Relaxed structures: WPt4Cu3

Films of WPt4Cu3 with (100) faces were cut to different thicknesses. Each has the bulk's composition, and bare surfaces. Indices refer to the conventional cell of the ordered crystal (I4/mmm). On the tetragonal axes of the simpler crystal in which Cu and W aren't told apart, (100) is of the type {110}. The in-plane lattice was held at the bulk's, and all atoms relaxed.

The (100) surface of WPt4Cu3 (I4/mmm), 3.9 Å film, relaxed in r2SCAN:
16
Lattice="14.6546 0 0 0 3.9118 0 0 0 14.9403" pbc="T T F"
Cu 0 1.956 6.088
Pt 1.912 0 6.397
Pt 12.743 0 6.397
Pt 5.795 0 6.515
Pt 8.859 0 6.515
Cu 3.613 1.956 6.695
Cu 11.042 1.956 6.695
W 7.327 1.956 7.029
W 0 0 7.911
Cu 3.714 0 8.245
Cu 10.94 0 8.245
Pt 1.532 1.956 8.426
Pt 13.123 1.956 8.426
Pt 5.416 1.956 8.543
Pt 9.239 1.956 8.543
Cu 7.327 0 8.852

The (100) surface of WPt4Cu3 (I4/mmm), 3.9 Å film, relaxed in PBEsol:
16
Lattice="14.6654 0 0 0 3.8807 0 0 0 14.9403" pbc="T T F"
Cu 0 1.94 6.119
Pt 1.921 0 6.385
Pt 12.744 0 6.385
Pt 5.751 0 6.596
Pt 8.914 0 6.596
Cu 3.66 1.94 6.665
Cu 11.005 1.94 6.665
W 7.333 1.94 7.025
W 0 0 7.915
Cu 3.672 0 8.276
Cu 10.993 0 8.276
Pt 1.582 1.94 8.344
Pt 13.084 1.94 8.344
Pt 5.411 1.94 8.555
Pt 9.254 1.94 8.555
Cu 7.333 0 8.821

The (100) surface of WPt4Cu3 (I4/mmm), 5.8 Å film, relaxed in r2SCAN:
24
Lattice="14.6546 0 0 0 3.9118 0 0 0 16.8807" pbc="T T F"
Pt 5.641 0 6.398
Pt 9.014 0 6.398
Cu 0 1.956 6.513
W 7.327 1.956 6.477
Pt 1.861 0 6.601
Pt 12.794 0 6.601
Cu 3.687 1.956 6.596
Cu 10.968 1.956 6.596
W 0 0 8.44
Cu 3.812 0 8.44
Cu 7.327 0 8.44
Cu 10.842 0 8.44
Pt 1.801 1.956 8.44
Pt 5.612 1.956 8.44
Pt 9.043 1.956 8.44
Pt 12.854 1.956 8.44
Pt 1.861 0 10.28
Pt 12.794 0 10.28
Cu 3.687 1.956 10.285
Cu 10.968 1.956 10.285
Cu 0 1.956 10.368
W 7.327 1.956 10.403
Pt 5.641 0 10.483
Pt 9.014 0 10.483

The (100) surface of WPt4Cu3 (I4/mmm), 5.8 Å film, relaxed in PBEsol:
24
Lattice="14.6654 0 0 0 3.8807 0 0 0 16.8807" pbc="T T F"
Pt 5.623 0 6.437
Pt 9.042 0 6.437
Cu 0 1.94 6.538
W 7.333 1.94 6.492
Pt 1.865 0 6.608
Pt 12.8 0 6.608
Cu 3.685 1.94 6.595
Cu 10.98 1.94 6.595
W 0 0 8.44
Cu 3.796 0 8.44
Cu 7.333 0 8.44
Cu 10.87 0 8.44
Pt 1.815 1.94 8.44
Pt 5.601 1.94 8.44
Pt 9.064 1.94 8.44
Pt 12.85 1.94 8.44
Pt 1.865 0 10.273
Pt 12.8 0 10.273
Cu 0 1.94 10.342
Cu 3.685 1.94 10.286
Cu 10.98 1.94 10.286
Pt 5.623 0 10.443
Pt 9.042 0 10.443
W 7.333 1.94 10.388

The (100) surface of WPt4Cu3 (I4/mmm), 7.8 Å film, relaxed in r2SCAN:
32
Lattice="14.6546 0 0 0 3.9118 0 0 0 18.821" pbc="T T F"
Cu 0 1.956 6.385
Pt 1.93 0 6.513
Pt 5.657 0 6.491
Pt 8.998 0 6.491
Pt 12.724 0 6.513
Cu 3.737 1.956 6.558
Cu 10.918 1.956 6.558
W 7.327 1.956 6.674
W 0 0 8.165
Cu 3.772 0 8.429
Cu 10.883 0 8.429
Pt 1.817 1.956 8.359
Pt 12.837 1.956 8.359
Pt 5.557 1.956 8.514
Pt 9.098 1.956 8.514
Cu 7.327 0 8.571
Pt 1.77 0 10.307
Pt 12.884 0 10.307
Cu 0 1.956 10.25
Cu 3.555 1.956 10.392
Cu 11.099 1.956 10.392
Pt 5.51 0 10.462
Pt 9.145 0 10.462
W 7.327 1.956 10.656
W 0 0 12.147
Cu 3.591 0 12.263
Cu 11.064 0 12.263
Pt 1.67 1.956 12.33
Pt 5.397 1.956 12.308
Pt 9.258 1.956 12.308
Pt 12.984 1.956 12.33
Cu 7.327 0 12.436

The (100) surface of WPt4Cu3 (I4/mmm), 7.8 Å film, relaxed in PBEsol:
32
Lattice="14.6654 0 0 0 3.8807 0 0 0 18.821" pbc="T T F"
Cu 0 1.94 6.422
Pt 1.932 0 6.532
Pt 5.64 0 6.523
Pt 9.026 0 6.523
Pt 12.733 0 6.532
Cu 3.733 1.94 6.576
Cu 10.932 1.94 6.576
W 7.333 1.94 6.684
W 0 0 8.185
Cu 3.763 0 8.44
Cu 10.902 0 8.44
Pt 1.826 1.94 8.372
Pt 12.84 1.94 8.372
Pt 5.557 1.94 8.516
Pt 9.109 1.94 8.516
Cu 7.333 0 8.57
Pt 1.776 0 10.305
Pt 12.889 0 10.305
Cu 0 1.94 10.251
Pt 5.507 0 10.449
Pt 9.158 0 10.449
Cu 3.57 1.94 10.381
Cu 11.096 1.94 10.381
W 7.333 1.94 10.636
W 0 0 12.138
Cu 3.599 0 12.245
Cu 11.066 0 12.245
Pt 1.693 1.94 12.298
Pt 5.401 1.94 12.289
Pt 9.265 1.94 12.289
Pt 12.972 1.94 12.298
Cu 7.333 0 12.399

The (100) surface of WPt4Cu3 (I4/mmm), 9.7 Å film, relaxed in r2SCAN:
40
Lattice="14.6546 0 0 0 3.9118 0 0 0 20.7614" pbc="T T F"
Pt 5.656 0 6.396
Pt 8.999 0 6.396
Cu 0 1.956 6.47
Cu 3.66 1.956 6.548
Cu 10.994 1.956 6.548
Pt 1.861 0 6.574
Pt 12.793 0 6.574
W 7.327 1.956 6.559
W 0 0 8.325
Cu 3.754 0 8.384
Cu 10.901 0 8.384
Pt 1.809 1.956 8.436
Pt 5.54 1.956 8.411
Pt 9.114 1.956 8.411
Pt 12.846 1.956 8.436
Cu 7.327 0 8.49
Pt 1.789 0 10.381
Pt 5.484 0 10.381
Pt 9.171 0 10.381
Pt 12.865 0 10.381
Cu 0 1.956 10.381
Cu 3.605 1.956 10.381
W 7.327 1.956 10.381
Cu 11.05 1.956 10.381
Cu 7.327 0 12.271
Pt 1.809 1.956 12.325
Pt 12.846 1.956 12.325
W 0 0 12.436
Cu 3.754 0 12.378
Cu 10.901 0 12.378
Pt 5.54 1.956 12.35
Pt 9.114 1.956 12.35
Pt 1.861 0 14.187
Pt 12.793 0 14.187
Cu 3.66 1.956 14.213
W 7.327 1.956 14.203
Cu 10.994 1.956 14.213
Cu 0 1.956 14.291
Pt 5.656 0 14.365
Pt 8.999 0 14.365

The (100) surface of WPt4Cu3 (I4/mmm), 9.7 Å film, relaxed in PBEsol:
40
Lattice="14.6654 0 0 0 3.8807 0 0 0 20.7614" pbc="T T F"
Pt 5.635 0 6.444
Pt 9.03 0 6.444
Cu 0 1.94 6.515
Pt 1.869 0 6.6
Pt 12.796 0 6.6
Cu 3.666 1.94 6.572
W 7.333 1.94 6.582
Cu 10.999 1.94 6.572
W 0 0 8.346
Cu 3.747 0 8.407
Cu 10.918 0 8.407
Pt 5.54 1.94 8.429
Pt 9.126 1.94 8.429
Cu 7.333 0 8.499
Pt 1.819 1.94 8.452
Pt 12.847 1.94 8.452
Pt 1.797 0 10.381
Pt 5.485 0 10.381
Pt 9.18 0 10.381
Pt 12.869 0 10.381
Cu 0 1.94 10.381
Cu 3.613 1.94 10.381
W 7.333 1.94 10.381
Cu 11.053 1.94 10.381
Cu 7.333 0 12.263
Pt 1.819 1.94 12.309
Pt 5.54 1.94 12.332
Pt 9.126 1.94 12.332
Pt 12.847 1.94 12.309
W 0 0 12.416
Cu 3.747 0 12.354
Cu 10.918 0 12.354
Pt 1.869 0 14.161
Pt 12.796 0 14.161
Cu 0 1.94 14.246
Cu 3.666 1.94 14.19
W 7.333 1.94 14.179
Cu 10.999 1.94 14.19
Pt 5.635 0 14.317
Pt 9.03 0 14.317
